Relaxed structures: SrSi2

In SrSi2, one Sr atom in 10 was replaced by K or Ba. All runs used one cell of 30 atoms, in which the atoms and the lattice relaxed.

K substituting for Sr in SrSi2 (I41/amd), 1 in 10, relaxed in r2SCAN (VASP):
{"group": "I-4", "cell": {"a": 9.955, "c": 13.844}, "sites": [["K", "2d", 0, 0.5, 0.75], ["Si", "4e", 0, 0, 0.4159], ["Si", "4f", 0, 0.5, 0.1658], ["Si", "8g", 0.0985, 0.1985, 0.8335], ["Si", "8g", 0.1009, 0.7019, 0.0843], ["Si", "8g", 0.1012, 0.7017, 0.9167], ["Si", "8g", 0.1025, 0.1977, 0.6654], ["Sr", "2a", 0, 0, 0], ["Sr", "8g", 0.0989, 0.6983, 0.5011], ["Sr", "8g", 0.1008, 0.2006, 0.2501]]}

K substituting for Sr in SrSi2 (I41/amd), 1 in 10, relaxed in PBEsol (VASP):
{"group": "I-4", "cell": {"a": 9.827, "c": 13.767}, "sites": [["K", "2d", 0, 0.5, 0.75], ["Si", "4e", 0, 0, 0.4154], ["Si", "4f", 0, 0.5, 0.1652], ["Si", "8g", 0.0983, 0.1985, 0.8341], ["Si", "8g", 0.1009, 0.7021, 0.0849], ["Si", "8g", 0.1011, 0.7017, 0.9162], ["Si", "8g", 0.1027, 0.1978, 0.6649], ["Sr", "2a", 0, 0, 0], ["Sr", "8g", 0.0988, 0.6984, 0.5009], ["Sr", "8g", 0.1007, 0.2007, 0.2503]]}

Ba substituting for Sr in SrSi2 (I41/amd), 1 in 10, relaxed in r2SCAN (VASP):
{"group": "I-4", "cell": {"a": 10.007, "c": 13.842}, "sites": [["Ba", "2d", 0, 0.5, 0.75], ["Si", "4e", 0, 0, 0.4161], ["Si", "4f", 0, 0.5, 0.1659], ["Si", "8g", 0.1003, 0.7004, 0.0846], ["Si", "8g", 0.1006, 0.1964, 0.8337], ["Si", "8g", 0.1019, 0.1963, 0.6653], ["Si", "8g", 0.1022, 0.704, 0.9173], ["Sr", "2a", 0, 0, 0], ["Sr", "8g", 0.0992, 0.6988, 0.5009], ["Sr", "8g", 0.1003, 0.2005, 0.2501]]}

Ba substituting for Sr in SrSi2 (I41/amd), 1 in 10, relaxed in PBEsol (VASP):
{"group": "I-4", "cell": {"a": 9.87, "c": 13.755}, "sites": [["Ba", "2d", 0, 0.5, 0.75], ["Si", "4e", 0, 0, 0.4156], ["Si", "4f", 0, 0.5, 0.1653], ["Si", "8g", 0.1, 0.1969, 0.8344], ["Si", "8g", 0.1001, 0.7004, 0.0851], ["Si", "8g", 0.102, 0.7039, 0.9164], ["Si", "8g", 0.1021, 0.1972, 0.6648], ["Sr", "2a", 0, 0, 0], ["Sr", "8g", 0.0992, 0.699, 0.5008], ["Sr", "8g", 0.1001, 0.2005, 0.2503]]}
